Relaxed structures: MgLa2Cu3Zn4

One point defect at a time was put into MgLa2Cu3Zn4: La-on-Mg antisite; Zn vacancy (site 2 of 3). The perfect cell has 40 atoms. Its lattice was held, and the atoms relaxed.

MgLa2Cu3Zn4 (P-4m2), relaxed in r2SCAN:
{"group": "P-4m2", "cell": {"a": 4.183, "c": 10.974}, "sites": [["Cu", "1b", 0.5, 0.5, 0], ["Cu", "2g", 0, 0.5, 0.6254], ["La", "2g", 0, 0.5, 0.2674], ["Mg", "1a", 0, 0, 0], ["Zn", "1c", 0.5, 0.5, 0.5], ["Zn", "1d", 0, 0, 0.5], ["Zn", "2g", 0, 0.5, 0.8529]]}

MgLa2Cu3Zn4 (P-4m2), relaxed in PBEsol:
{"group": "P-4m2", "cell": {"a": 4.079, "c": 11.178}, "sites": [["Cu", "1b", 0.5, 0.5, 0], ["Cu", "2g", 0, 0.5, 0.629], ["La", "2g", 0, 0.5, 0.2683], ["Mg", "1a", 0, 0, 0], ["Zn", "1c", 0.5, 0.5, 0.5], ["Zn", "1d", 0, 0, 0.5], ["Zn", "2g", 0, 0.5, 0.8516]]}

A neutral La-on-Mg antisite in MgLa2Cu3Zn4 (P-4m2), 40-atom cell, relaxed in r2SCAN:
{"group": "I-4m2", "cell": {"a": 8.367, "c": 21.947}, "sites": [["Cu", "8g", 0.2412, 0.2412, 0.5], ["Cu", "8i", 0, 0.2503, 0.8094], ["Cu", "8i", 0, 0.2509, 0.3119], ["La", "2a", 0, 0, 0], ["La", "8i", 0, 0.2422, 0.6338], ["La", "8i", 0, 0.2524, 0.1373], ["Mg", "2b", 0, 0, 0.5], ["Mg", "4f", 0, 0.5, 0.001], ["Zn", "2c", 0, 0.5, 0.25], ["Zn", "2d", 0, 0.5, 0.75], ["Zn", "4e", 0, 0, 0.2505], ["Zn", "8h", 0.25, 0.25, 0.75], ["Zn", "8i", 0, 0.2525, 0.4257], ["Zn", "8i", 0, 0.2732, 0.919]]}

A neutral La-on-Mg antisite in MgLa2Cu3Zn4 (P-4m2), 40-atom cell, relaxed in PBEsol:
{"group": "I-4m2", "cell": {"a": 8.159, "c": 22.355}, "sites": [["Cu", "8g", 0.2419, 0.2419, 0.5], ["Cu", "8i", 0, 0.2508, 0.8121], ["Cu", "8i", 0, 0.2514, 0.3144], ["La", "2a", 0, 0, 0], ["La", "8i", 0, 0.2428, 0.6346], ["La", "8i", 0, 0.2507, 0.1365], ["Mg", "2b", 0, 0, 0.5], ["Mg", "4f", 0, 0.5, 0.0014], ["Zn", "2c", 0, 0.5, 0.25], ["Zn", "2d", 0, 0.5, 0.75], ["Zn", "4e", 0, 0, 0.2502], ["Zn", "8h", 0.2491, 0.2509, 0.25], ["Zn", "8i", 0, 0.2519, 0.4253], ["Zn", "8i", 0, 0.2735, 0.9199]]}

A neutral Zn vacancy (site 2 of 3) in MgLa2Cu3Zn4 (P-4m2), 40-atom cell, relaxed in r2SCAN:
{"group": "I-4m2", "cell": {"a": 8.367, "c": 21.947}, "sites": [["Cu", "8h", 0.2494, 0.2506, 0.75], ["Cu", "8i", 0, 0.2478, 0.5645], ["Cu", "8i", 0, 0.251, 0.0585], ["La", "8i", 0, 0.2433, 0.8871], ["La", "8i", 0, 0.2514, 0.383], ["Mg", "2c", 0, 0.5, 0.25], ["Mg", "2d", 0, 0.5, 0.75], ["Mg", "4e", 0, 0, 0.2498], ["Zn", "2b", 0, 0, 0.5], ["Zn", "4f", 0, 0.5, 0.5033], ["Zn", "8g", 0.2429, 0.2429, 0.5], ["Zn", "8i", 0, 0.2478, 0.1753], ["Zn", "8i", 0, 0.2528, 0.6763]]}

A neutral Zn vacancy (site 2 of 3) in MgLa2Cu3Zn4 (P-4m2), 40-atom cell, relaxed in PBEsol:
{"group": "I-4m2", "cell": {"a": 8.159, "c": 22.355}, "sites": [["Cu", "8h", 0.2498, 0.2502, 0.75], ["Cu", "8i", 0, 0.248, 0.5659], ["Cu", "8i", 0, 0.2492, 0.0611], ["La", "8i", 0, 0.2462, 0.8868], ["La", "8i", 0, 0.2516, 0.3841], ["Mg", "2c", 0, 0.5, 0.25], ["Mg", "2d", 0, 0.5, 0.75], ["Mg", "4e", 0, 0, 0.2501], ["Zn", "2b", 0, 0, 0.5], ["Zn", "4f", 0, 0.5, 0.5023], ["Zn", "8g", 0.2441, 0.2441, 0.5], ["Zn", "8i", 0, 0.2475, 0.1748], ["Zn", "8i", 0, 0.2527, 0.6757]]}
